Computed properties of Hg2MgSTe2 (Cm)

Hg2MgSTe2 was modelled from Hg2ZnSTe2 (Cm; itself made from HgTe by substitution) by replacing Zn by Mg.

How was it computed?
We optimised the atoms and lattice with plane-wave r2SCAN in our DFT code, keeping the symmetry. We then ran the hybrid HSE06 (our DFT code) on the result.

Computing times, on virtual CPUs of a shared AMD EPYC server
Method | k-points | One run
r2SCAN (our DFT code) | 6×6×5 | 95 s on 1 CPU
mTASK (VASP) | 6×6×5 | not given
mBJ (VASP) | 6×6×5 | not given
HSE06 (our DFT code) | 4×4×3 | 58 s on 2 CPUs
HISS+SOC (our DFT code) | 3×3×3 | 3.8 min on 2 CPUs
One run is the wall time to compute the 6-atom cell from scratch, at fixed geometry with those k-points, plus any analysis of its bands, orbitals and charges, which differs between methods. Semilocal runs correct the energies, forces and stresses of HSE06 (our DFT code) for a coarse k-mesh, and a single run's time leaves them out.

Spin-orbit coupling is left out of the properties listed below, though the crystal holds Hg and Te. The formation energy's elemental references include the S8 molecule. For the thermal conductivity, force constants were fitted to randomly displaced supercells, with k-meshes of their own, for the phonons' Boltzmann equation with three-phonon, four-phonon and isotope scattering. The crystal is perfect, ordered and at its 0 K volume, and conduction and scattering by electrons are left out. With r2SCAN or PBEsol, half of about 90 measured crystals came within a fifth and nine in ten within a factor of 2, not counting the softest and most anharmonic, for which no value is given. Heat that tunnels between modes is added, by Wigner's formula. A random alloy can conduct several times less than an ordered one, and tens of times less if its masses differ widely. A learned potential lacks long-range dipole forces, and is typically 10 to 25% from DFT. The HSE06 k-mesh is coarse, which can put its gap about 0.1 eV off.

Where are the atoms?
The crystal is monoclinic (Cm). Its primitive cell in extended XYZ format, in Å:
6
Lattice="7.4043 -2.2457 0.0221 7.4043 2.2457 0.0221 -2.6756 0 5.6399" pbc="T T T"
S 10.815 0 3.345
Mg 11.958 0 5.486
Te 6.753 0 1.394
Te -0.036 0 5.223
Hg 8.292 0 3.81
Hg 4.014 0 2.047

What does the calculation predict?
Property | Method and value
Band gap (eV) | r2SCAN gives 0.46, HSE06 gives 0.86
Formation energy (eV/atom) | r2SCAN gives −0.518
Volume per atom (Å³) | r2SCAN gives 31.30
Mean lattice thermal conductivity at 300 K (W/(m K)) | r2SCAN gives 0.663

In r2SCAN the gap is direct; the valence edge is mainly Te p. With a new fit of force constants to other supercells, with denser k-meshes, and a denser mesh of phonons, r2SCAN gives a mean lattice thermal conductivity at 300 K of 0.602 W/(m K). Local-orbital LDA in the program GPAW disagrees on the band gap, giving 0.00 eV. PBEsol in our DFT code disagrees on the band gap, giving 0.05 eV.

What is known of its stability?
At 0 K, r2SCAN finds no imaginary vibration at the zone centre.